Relaxed structures: CrPS4

In a sheet of CrPS4, every Cr atom was replaced by Ti, V or Co. Each began in the structure of CrPS4, and the atoms and the in-plane lattice relaxed within its symmetry.

A sheet of TiPS4, spin-polarized, relaxed in PBEsol (VASP):
12
Lattice="6.5556 -0.1678 0 -2.7062 5.9733 0 0 0 16.7852" pbc="T T F"
S 3.155 2.19 6.458
S -1.511 5.208 6.458
S -0.049 2.187 7.067
P 4.712 3.209 7.291
S 1.697 5.209 7.556
Ti 0.117 0.177 8.393
Ti 1.867 2.816 8.393
S 4.137 3.59 9.229
P 1.122 5.59 9.495
S 2.034 0.806 9.718
S 5.386 0.636 10.328
S 0.789 3.759 10.328

A sheet of VPS4, spin-polarized, relaxed in PBEsol (VASP):
12
Lattice="6.4734 -0.1996 0 -2.7035 5.8853 0 0 0 16.7112" pbc="T T F"
S 3.138 2.076 6.479
S -1.45 5.119 6.479
S -0.028 2.129 7.024
P 4.677 3.102 7.303
S 1.702 5.074 7.5
V 0.11 0.166 8.356
V 1.834 2.766 8.356
S 4.012 3.543 9.211
P 1.037 5.516 9.408
S 1.972 0.803 9.687
S 5.279 0.656 10.232
S 0.691 3.698 10.232

A sheet of CoPS4, relaxed in PBEsol (VASP):
12
Lattice="6.3513 -0.0895 0 -2.5545 5.8156 0 0 0 16.66" pbc="T T F"
S 3.231 2.04 6.697
S -1.219 4.998 6.697
S 0.168 2.014 7.227
S 1.921 4.973 7.413
P 4.793 3.069 7.47
Co 0.022 0.033 8.33
Co 1.936 2.92 8.33
S 3.833 3.705 9.247
P 0.962 5.61 9.19
S 1.79 0.939 9.433
S 5.078 0.823 9.963
S 0.622 3.771 9.963

A sheet of TiPS4, held on the lattice of CrPS4, spin-polarized, relaxed in PBEsol (VASP):
12
Lattice="6.4671 0.0083 0 -2.5095 5.9603 0 0 0 16.6378" pbc="T T F"
S 3.198 2.329 6.368
S -1.369 5.185 6.368
S 0.048 2.183 6.97
P 4.745 3.365 7.196
S 1.8 5.318 7.499
Ti 0.116 0.175 8.319
Ti 1.925 2.903 8.319
S 4.198 3.728 9.139
P 1.253 5.681 9.442
S 1.992 0.894 9.668
S 5.309 0.757 10.27
S 0.9 3.853 10.27
